SmFe3Al9 (C2/m)

The starting structure is Materials Project mp-1219228.

VASP relaxed the atoms and the lattice in PBE, with PBE PAW potentials (Al, Fe_pv, Sm_3), a 520 eV cutoff, Gaussian smearing of 0.1 eV and 6×6×4 k-points along the computed cell's own vectors. The spins are collinear and spin–orbit coupling is left out, so no moment has an orbital part. An atom's moment is the part within a sphere round it, so the atoms' moments needn't add up to the cell's. In a test, such moments on V to Ni lay typically 0.2 to 0.4 μB from measured ordered moments. In a test, a search of spin orders like the one below ended with antiparallel spins for three in four known antiferromagnets, and with parallel ones for seven in eight ferromagnets.

Computing times, on virtual CPUs of a shared Intel Xeon server
Method | k-points | Work | Runs | Total CPU time
PBE (VASP) | 6×6×4 | 1 cell of 13 atoms, relaxed | 6 | 5.7 h
A total includes any relaxation, mostly from another method's geometry, and further runs for band edges, spin states, other properties or references, whose cells and meshes can differ.

The 4f electrons of Sm are frozen in the core, as in Sm³⁺, so no computed moment includes theirs. By Hund's rules the free ion has 0.71 μB, from spin and orbit together, and a crystal's field can lower that. The PBE formation energy is against the pure elements, each relaxed by the same method, and has no fitted corrections. In a test on known compounds, such values lay typically 0.05 eV per atom from measured enthalpies, and over 0.18 in one case of ten. It doesn't show whether the crystal is stable against other compounds.

The crystal is monoclinic, C2/m (No. 12), with a = 5.057 Å, b = 12.588 Å, c = 6.696 Å, β = 111.3°. These and the sites are of the conventional cell, and the computed one has 13 atoms.

Element | Site | Position | Spin moment in PBE, without the 4f electrons of Sm (μB)
Al | 8j | 0.0958, 0.3872, 0.2146 | −0.02
Al | 8j | 0.1767, 0.1777, 0.3372 | −0.01
Al | 2c | 0, 0, 1/2 | 0.00
Fe | 2d | 0, 1/2, 1/2 | 0.78
Fe | 4e | 1/4, 1/4, 0 | 1.49
Sm | 2a | 0, 0, 0 | −0.04

Property | Method and value
Net spin moment of the 13-atom cell, without the 4f electrons of Sm | PBE gives 3.33 μB
Formation energy | PBE gives −0.380 eV/atom
Volume | PBE gives 15.27 Å³ per atom

In PBE the state given has parallel spins, and no gap or one of under 0.1 eV. Its spins started with sizes of 3 μB on Fe. The crystal was first relaxed from a start with parallel spins, and two other patterns of signs were then tried at that geometry. The first state is the one given. The nearest other had antiparallel spins that cancel, and lay 2 meV per atom of Fe above it. So small a difference leaves the true order open. The relaxation kept the symmetry of the atoms and their starting spins. Any distortions of under 0.02 Å were then averaged out.